Crystal record: Nb5CuAl4 (P4/mmm)

Nb5CuAl4 was modelled from Ti5CuAl4 (P4/mmm) by replacing Ti by Nb.

r2SCAN: meta-GGA DFT (VASP), gave the structure
PBEsol: plane-wave DFT (VASP), relaxed for itself
SevenNet-l3i5: machine-learned potential, relaxed for itself
BEEF-vdW: plane-wave DFT (VASP), relaxed for itself

Computing times, on virtual CPUs of a shared Intel Xeon server
Method | k-points | One run
r2SCAN (VASP) | 12×12×2 | 4.4 min on 6 CPUs
PBEsol (VASP) | 12×12×2 | 4.5 min on 1 CPU
BEEF-vdW (VASP) | 12×12×2 | 4 min on 2 CPUs
SevenNet-l3i5 | n/a | 1 s on 1 CPU
One run is the wall time to compute the 10-atom cell from scratch, at fixed geometry with those k-points, plus any analysis of its bands, orbitals and charges, which differs between methods.

BEEF-vdW is a GGA with nonlocal correlation for dispersion forces, fitted with surface chemistry in mind. The density of states is a broadened average over interpolated bands, and can be 20% or more from the value at the Fermi level itself.

Tetragonal, P4/mmm (No. 123), with a = 2.809 Å, c = 20.617 Å
Al 2h (1/2, 1/2, 0.1018), 2h (1/2, 1/2, 0.3068)
Nb 1a (0, 0, 0), 2g (0, 0, 0.2038), 2g (0, 0, 0.4072)
Cu 1d (1/2, 1/2, 1/2)

Property | r2SCAN | PBEsol | SevenNet-l3i5 | BEEF-vdW
Formation energy (eV/atom) | −0.273 | −0.222 | −0.268 | −0.231
Volume per atom (Å³) | 16.27 | 16.00 | 16.49 | 16.52
Bulk modulus (GPa) | n/a | n/a | 154 | n/a
Density of states at E_F (states/eV per atom) | 0.57 | 0.60 | n/a | 0.62

It has no band gap in r2SCAN, and the states at the Fermi level are mainly Nb d.

At 0 K, SevenNet-l3i5 finds no imaginary vibration in a supercell of 40 atoms.